Tetragonal Zr2RuPt3Si4 from first principles

The starting structure is a calculated one from the Alexandria database (agm004514168).

How was it computed?
The geometry is from r2SCAN (VASP, 450 eV cutoff) under symmetry constraints. Single-point runs followed with the hybrid HSE06 (VASP). Values from the machine-learned potential PET-OMAD-S follow a separate relaxation.

Computing times, on virtual CPUs of a shared Intel Xeon server
Method | k-points | One run
r2SCAN (VASP) | 8×8×3 | not given
r2SCAN (GPAW) | 8×8×3 | 3.2 min on 8 CPUs
r2SCAN+rVV10 (VASP) | 8×8×3 | not given
MS-PBEl (VASP) | 8×8×3 | not given
HSE06 (VASP) | 8×8×4 | not given
PET-OMAD-S | n/a | under 1 s on 1 CPU
PBEsol+DMFT (w2dynamics) | 10×10×4 | not given
One run is the wall time to compute the 10-atom cell from scratch, at fixed geometry with those k-points, plus any analysis of its bands, orbitals and charges, which differs between methods. HSE06 (VASP) takes its exact exchange from every second k-point along each axis. DMFT's k-points and times are for primitive cells, which can have fewer atoms, and one run covers its bands and all the iterations of its loop.

HSE06 tends to make a metal's bands too wide and its moments too large, so a GGA is often nearer to measurement. The density of states is a broadened average over interpolated bands, and can be 20% or more from the value at the Fermi level itself. The k-mesh alone can make changes of about 3% in the density of states, so its trend here is hardly resolved.

Where are the atoms?
The crystal is tetragonal (P-4m2). Its primitive cell in extended XYZ format, in Å:
10
Lattice="3.9154 0 0 0 3.9154 0 0 0 10.439" pbc="T T T"
Si 1.958 1.958 5.22
Si 0 0 5.22
Si 0 1.958 9.022
Si 1.958 0 1.417
Zr 0 1.958 2.318
Zr 1.958 0 8.121
Ru 0 0 0
Pt 1.958 1.958 0
Pt 0 1.958 6.657
Pt 1.958 0 3.782

What does the calculation predict?
Property | Method and value
Formation energy (eV/atom) | r2SCAN gives −0.990, PET-OMAD-S gives −0.971
Volume per atom (Å³) | r2SCAN gives 16.00, PET-OMAD-S gives 15.75
Bulk modulus (GPa) | PET-OMAD-S gives 185
Density of states at E_F (states/eV per atom) | r2SCAN gives 0.32, HSE06 gives 0.25

It has no band gap in r2SCAN. It has none in HSE06 either. Dynamical mean-field theory (PBEsol+DMFT in w2dynamics; U = 4.7 eV and J = 0.62 eV on Ru d) describes the paramagnet at 600 K. Such results depend on U and J. The paramagnet is a Fermi liquid. It has a mass enhancement of 1.0 and no large unscreened d moment.

What is known of its stability?
At 0 K, PET-OMAD-S finds no imaginary vibration in a supercell of 40 atoms.